Relaxed structures: Pt4SiGe3

Biaxial strain was applied to Pt4SiGe3 in the (001) plane. Positive strain is tensile. Indices refer to the conventional cell of the ordered crystal (Pm). The atoms and the rest of the lattice relaxed, so that the only stress is the imposed one.

Pt4SiGe3 (Pm), relaxed in optB88-vdW (SIESTA):
{"group": "Pm", "cell": {"a": 5.883, "b": 3.719, "c": 6.187, "beta": 90.2}, "sites": [["Ge", "1a", 0.69, 0, 0.0867], ["Ge", "1b", 0.3141, 0.5, 0.9115], ["Ge", "1b", 0.8105, 0.5, 0.5865], ["Pt", "1a", 0.0031, 0, 0.8023], ["Pt", "1a", 0.492, 0, 0.6826], ["Pt", "1b", 0.0104, 0.5, 0.2067], ["Pt", "1b", 0.4921, 0.5, 0.3089], ["Si", "1a", 0.1879, 0, 0.4148]]}

Pt4SiGe3 (Pm), +1% biaxial strain in the (001) plane, relaxed in r2SCAN (VASP):
{"group": "Pm", "cell": {"a": 5.804, "b": 3.712, "c": 6.04, "beta": 90.24}, "sites": [["Ge", "1a", 0.6869, 0, 0.0872], ["Ge", "1b", 0.3156, 0.5, 0.9108], ["Ge", "1b", 0.8132, 0.5, 0.5871], ["Pt", "1a", 0.4897, 0, 0.6831], ["Pt", "1a", 0.9993, 0, 0.8038], ["Pt", "1b", 0.0129, 0.5, 0.2055], ["Pt", "1b", 0.4981, 0.5, 0.3072], ["Si", "1a", 0.1842, 0, 0.4152]]}

Pt4SiGe3 (Pm), +1% biaxial strain in the (001) plane, relaxed in PBEsol (VASP):
{"group": "Pm", "cell": {"a": 5.766, "b": 3.707, "c": 5.993, "beta": 90.24}, "sites": [["Ge", "1a", 0.6858, 0, 0.0892], ["Ge", "1b", 0.3174, 0.5, 0.9094], ["Ge", "1b", 0.8148, 0.5, 0.5887], ["Pt", "1a", 0.0031, 0, 0.8059], ["Pt", "1a", 0.4939, 0, 0.682], ["Pt", "1b", 0.0083, 0.5, 0.2018], ["Pt", "1b", 0.4932, 0.5, 0.3101], ["Si", "1a", 0.1836, 0, 0.4129]]}

Pt4SiGe3 (Pm), +1% biaxial strain in the (001) plane, relaxed in optB88-vdW (SIESTA):
{"group": "Pm", "cell": {"a": 5.943, "b": 3.755, "c": 6.121, "beta": 90.23}, "sites": [["Ge", "1a", 0.6903, 0, 0.089], ["Ge", "1b", 0.3141, 0.5, 0.9092], ["Ge", "1b", 0.81, 0.5, 0.5887], ["Pt", "1a", 0.0021, 0, 0.8026], ["Pt", "1a", 0.4904, 0, 0.6818], ["Pt", "1b", 0.0127, 0.5, 0.207], ["Pt", "1b", 0.4936, 0.5, 0.3081], ["Si", "1a", 0.1867, 0, 0.4137]]}

Pt4SiGe3 (Pm), +2% biaxial strain in the (001) plane, relaxed in r2SCAN (VASP):
{"group": "Pm", "cell": {"a": 5.861, "b": 3.748, "c": 5.98, "beta": 90.31}, "sites": [["Ge", "1a", 0.6869, 0, 0.0885], ["Ge", "1b", 0.3159, 0.5, 0.9089], ["Ge", "1b", 0.8128, 0.5, 0.589], ["Pt", "1a", 0.4879, 0, 0.6823], ["Pt", "1a", 0.9987, 0, 0.8044], ["Pt", "1b", 0.0154, 0.5, 0.2061], ["Pt", "1b", 0.4999, 0.5, 0.3062], ["Si", "1a", 0.1826, 0, 0.4145]]}

Pt4SiGe3 (Pm), +2% biaxial strain in the (001) plane, relaxed in PBEsol (VASP):
{"group": "Pm", "cell": {"a": 5.823, "b": 3.743, "c": 5.929, "beta": 90.32}, "sites": [["Ge", "1a", 0.6862, 0, 0.0909], ["Ge", "1b", 0.3172, 0.5, 0.9071], ["Ge", "1b", 0.814, 0.5, 0.5908], ["Pt", "1a", 0.0029, 0, 0.8063], ["Pt", "1a", 0.4926, 0, 0.6815], ["Pt", "1b", 0.0102, 0.5, 0.2024], ["Pt", "1b", 0.4943, 0.5, 0.3092], ["Si", "1a", 0.1825, 0, 0.4118]]}

Pt4SiGe3 (Pm), +2% biaxial strain in the (001) plane, relaxed in optB88-vdW (SIESTA):
{"group": "Pm", "cell": {"a": 6.001, "b": 3.793, "c": 6.052, "beta": 90.32}, "sites": [["Ge", "1a", 0.6907, 0, 0.0904], ["Ge", "1b", 0.314, 0.5, 0.9071], ["Ge", "1b", 0.8086, 0.5, 0.591], ["Pt", "1a", 0.0025, 0, 0.8029], ["Pt", "1a", 0.49, 0, 0.681], ["Pt", "1b", 0.0143, 0.5, 0.208], ["Pt", "1b", 0.4944, 0.5, 0.3066], ["Si", "1a", 0.1855, 0, 0.4129]]}

Pt4SiGe3 (Pm), +3% biaxial strain in the (001) plane, relaxed in r2SCAN (VASP):
{"group": "Pm", "cell": {"a": 5.919, "b": 3.785, "c": 5.923, "beta": 90.38}, "sites": [["Ge", "1a", 0.6865, 0, 0.0896], ["Ge", "1b", 0.3163, 0.5, 0.9071], ["Ge", "1b", 0.8127, 0.5, 0.5908], ["Pt", "1a", 0.4856, 0, 0.6813], ["Pt", "1a", 0.9976, 0, 0.8053], ["Pt", "1b", 0.0183, 0.5, 0.2067], ["Pt", "1b", 0.5023, 0.5, 0.3052], ["Si", "1a", 0.1806, 0, 0.4141]]}

Pt4SiGe3 (Pm), +3% biaxial strain in the (001) plane, relaxed in PBEsol (VASP):
{"group": "Pm", "cell": {"a": 5.868, "b": 3.78, "c": 5.88, "beta": 90.4}, "sites": [["Ge", "1a", 0.0925, 0, 0.6862], ["Ge", "1b", 0.593, 0.5, 0.8136], ["Ge", "1b", 0.9048, 0.5, 0.3173], ["Pt", "1a", 0.6807, 0, 0.491], ["Pt", "1a", 0.8069, 0, 0.0022], ["Pt", "1b", 0.203, 0.5, 0.0126], ["Pt", "1b", 0.3083, 0.5, 0.496], ["Si", "1a", 0.4109, 0, 0.1811]]}

Pt4SiGe3 (Pm), +3% biaxial strain in the (001) plane, relaxed in optB88-vdW (SIESTA):
{"group": "Pm", "cell": {"a": 5.985, "b": 3.83, "c": 6.06, "beta": 90.45}, "sites": [["Ge", "1a", 0.0922, 0, 0.6907], ["Ge", "1b", 0.5932, 0.5, 0.8085], ["Ge", "1b", 0.9044, 0.5, 0.3139], ["Pt", "1a", 0.6798, 0, 0.4884], ["Pt", "1a", 0.8043, 0, 0.0023], ["Pt", "1b", 0.2086, 0.5, 0.0166], ["Pt", "1b", 0.3053, 0.5, 0.4961], ["Si", "1a", 0.4122, 0, 0.1835]]}

Pt4SiGe3 (Pm), +3% biaxial strain in the (001) plane, other dimensions held, relaxed in r2SCAN (VASP):
{"group": "Pm", "cell": {"a": 5.919, "b": 3.785, "c": 6.103, "beta": 90.16}, "sites": [["Ge", "1a", 0.6887, 0, 0.088], ["Ge", "1b", 0.3137, 0.5, 0.9094], ["Ge", "1b", 0.8107, 0.5, 0.5882], ["Pt", "1a", 0.4816, 0, 0.6819], ["Pt", "1a", 0.9927, 0, 0.8025], ["Pt", "1b", 0.0222, 0.5, 0.2102], ["Pt", "1b", 0.5063, 0.5, 0.3043], ["Si", "1a", 0.1843, 0, 0.4155]]}

Pt4SiGe3 (Pm), +3% biaxial strain in the (001) plane, other dimensions held, relaxed in PBEsol (VASP):
{"group": "Pm", "cell": {"a": 5.88, "b": 3.78, "c": 6.058, "beta": 90.17}, "sites": [["Ge", "1a", 0.6881, 0, 0.09], ["Ge", "1b", 0.315, 0.5, 0.9081], ["Ge", "1b", 0.8118, 0.5, 0.5896], ["Pt", "1a", 0.487, 0, 0.6814], ["Pt", "1a", 0.9977, 0, 0.8042], ["Pt", "1b", 0.0161, 0.5, 0.2062], ["Pt", "1b", 0.4995, 0.5, 0.3075], ["Si", "1a", 0.1847, 0, 0.413]]}

Pt4SiGe3 (Pm), +3% biaxial strain in the (001) plane, other dimensions held, relaxed in optB88-vdW (SIESTA):
{"group": "Pm", "cell": {"a": 6.06, "b": 3.83, "c": 6.187, "beta": 90.19}, "sites": [["Ge", "1a", 0.693, 0, 0.0898], ["Ge", "1b", 0.311, 0.5, 0.9075], ["Ge", "1b", 0.8058, 0.5, 0.5899], ["Pt", "1a", 0.4842, 0, 0.6799], ["Pt", "1a", 0.9977, 0, 0.8013], ["Pt", "1b", 0.021, 0.5, 0.213], ["Pt", "1b", 0.4998, 0.5, 0.3044], ["Si", "1a", 0.1874, 0, 0.4142]]}
